Crystal record: Ca4GeS5 (I4)

The starting structure is a calculated one from the Alexandria database (agm006131061).

Structure relaxed by r2SCAN in the program VASP. Also run on that structure: the hybrid HSE06 (VASP). Relaxed separately: PBEsol (GPAW) and the machine-learned potential PET-OMat-S.

Computing times, on virtual CPUs of a shared Intel Xeon server
Method | k-points | One run
r2SCAN (VASP) | 5×5×5 | not given
r2SCAN (GPAW) | 5×5×5 | 5.1 min on 8 CPUs
PBEsol (GPAW) | 5×5×5 | 2.9 min on 2 CPUs
HSE06 (VASP) | 3×3×3 | not given
PET-OMat-S | n/a | under 1 s on 1 CPU
One run is the wall time to compute the 10-atom cell from scratch, at fixed geometry with those k-points, plus any analysis of its bands, orbitals and charges, which differs between methods.

The formation energy's elemental references include the S8 molecule.

Tetragonal, I4 (No. 79), with a = 8.971 Å, c = 5.690 Å
S 2a (0, 0, 0.050), 8c (0.099, 0.298, 0.498)
Ca 8c (0.399, 0.200, 0.499)
Ge 2a (0, 0, 0.471)

Ca has 6 S at 2.82 to 2.87 Å; Ge has 5 S at 2.40 to 2.82 Å.

At 0 K, PBEsol finds no imaginary vibration at the zone centre.

Property | Method and value
Band gap (eV) | r2SCAN gives 2.47, HSE06 gives 2.94, PBEsol gives 1.86
Formation energy (eV/atom) | r2SCAN gives −1.986, PBEsol gives −1.814, PET-OMat-S gives −1.760
Volume per atom (Å³) | r2SCAN gives 22.90, PBEsol gives 22.03, PET-OMat-S gives 23.10
Bulk modulus (GPa) | PBEsol gives 59, PET-OMat-S gives 54
Harmonic-mean hole mass (m_e) | r2SCAN gives 0.80, PBEsol gives 0.59
Shear modulus (GPa) | PBEsol gives 39, PET-OMat-S gives 36
Debye temperature from elasticity (K) | PBEsol gives 424, PET-OMat-S gives 411
Highest TO phonon at Γ (cm⁻¹) | PBEsol gives 259, PET-OMat-S gives 247

In r2SCAN the gap is indirect; the valence edge is mainly S p and Ge s; the conduction edge is mainly Ca d. HLE16 in the program VASP disagrees on the harmonic-mean hole mass, giving 1.15 m_e.